Crystal record: RbLiNb2S6 (R32)

RbLiNb2S6 was modelled from KLiNb2O6 (R32; itself made from LiNbO3 by substitution) by replacing O by S, then replacing K by Rb.

Structure relaxed by PBEsol in the program Quantum ESPRESSO. Relaxed separately: the machine-learned potential MACE-MPA-0.

Computing times, on virtual CPUs of a shared server
Method | k-points | One run
PBEsol (Quantum ESPRESSO) | 6×6×6 | 2.3 min on 8 CPUs
r2SCAN (VASP) | 6×6×6 | not given
MACE-MPA-0 | n/a | under 1 s on 1 CPU
One run is the wall time to compute the 10-atom cell from scratch, at fixed geometry with those k-points, plus any analysis of its bands, orbitals and charges, which differs between methods.

A machine-learned potential finds that this structure, once disturbed, distorts and gains at least 72 meV per atom. The formation energy's elemental references include the S8 molecule.

The crystal is trigonal, R32 (No. 155, hexagonal axes), with a = 6.618 Å, c = 16.451 Å. Its sites are Li 3a (0, 0, 0); S 9e (0, 0.4611, 1/2), 9d (0, 0.6204, 0); Rb 3b (0, 0, 1/2); Nb 6c (0, 0, 0.2512). Li has 3 S at 2.51 Å.

Property | Method and value
Formation energy (eV/atom) | PBEsol gives −0.945, MACE-MPA-0 gives −0.838
Volume per atom (Å³) | PBEsol gives 20.80, MACE-MPA-0 gives 21.96

At 0 K, MACE-MPA-0 finds it unstable, with imaginary vibration at the zone centre (down to 143i cm⁻¹).